Relaxed structures: Mg3SbBi

Biaxial strain was applied to Mg3SbBi in the (0001) plane. Positive strain is tensile. The atoms and the rest of the lattice relaxed, so that the only stress is the imposed one.

Mg3SbBi (P3m1), relaxed in PBEsol:
{"group": "P3m1", "cell": {"a": 4.603, "c": 7.259}, "sites": [["Bi", "1c", "2/3", "1/3", 0.7804], ["Mg", "1a", 0, 0, 0.6258], ["Mg", "1b", "1/3", "2/3", 0.0054], ["Mg", "1c", "2/3", "1/3", 0.365], ["Sb", "1a", 0, 0, 0.2233]]}

Mg3SbBi (P3m1), -1.6% biaxial strain in the (0001) plane, relaxed in PBEsol:
{"group": "P3m1", "cell": {"a": 4.53, "c": 7.328}, "sites": [["Bi", "1c", "2/3", "1/3", 0.7805], ["Mg", "1a", 0, 0, 0.6233], ["Mg", "1b", "1/3", "2/3", 0.0056], ["Mg", "1c", "2/3", "1/3", 0.3676], ["Sb", "1a", 0, 0, 0.223]]}

Mg3SbBi (P3m1), -0.8% biaxial strain in the (0001) plane, relaxed in PBEsol:
{"group": "P3m1", "cell": {"a": 4.566, "c": 7.293}, "sites": [["Bi", "1c", "2/3", "1/3", 0.7805], ["Mg", "1a", 0, 0, 0.6245], ["Mg", "1b", "1/3", "2/3", 0.0055], ["Mg", "1c", "2/3", "1/3", 0.3663], ["Sb", "1a", 0, 0, 0.2232]]}

Mg3SbBi (P3m1), +0.8% biaxial strain in the (0001) plane, relaxed in PBEsol:
{"group": "P3m1", "cell": {"a": 4.64, "c": 7.223}, "sites": [["Bi", "1c", "2/3", "1/3", 0.7805], ["Mg", "1a", 0, 0, 0.6271], ["Mg", "1b", "1/3", "2/3", 0.0053], ["Mg", "1c", "2/3", "1/3", 0.3637], ["Sb", "1a", 0, 0, 0.2234]]}

Mg3SbBi (P3m1), +1.6% biaxial strain in the (0001) plane, relaxed in PBEsol:
{"group": "P3m1", "cell": {"a": 4.677, "c": 7.184}, "sites": [["Bi", "1c", "2/3", "1/3", 0.7805], ["Mg", "1a", 0, 0, 0.6286], ["Mg", "1b", "1/3", "2/3", 0.0053], ["Mg", "1c", "2/3", "1/3", 0.3621], ["Sb", "1a", 0, 0, 0.2235]]}

Mg3SbBi (P3m1), +1.6% biaxial strain in the (0001) plane, other dimensions held, relaxed in PBEsol:
{"group": "P3m1", "cell": {"a": 4.677, "c": 7.259}, "sites": [["Bi", "1c", "2/3", "1/3", 0.7797], ["Mg", "1a", 0, 0, 0.6276], ["Mg", "1b", "1/3", "2/3", 0.0052], ["Mg", "1c", "2/3", "1/3", 0.3631], ["Sb", "1a", 0, 0, 0.2244]]}
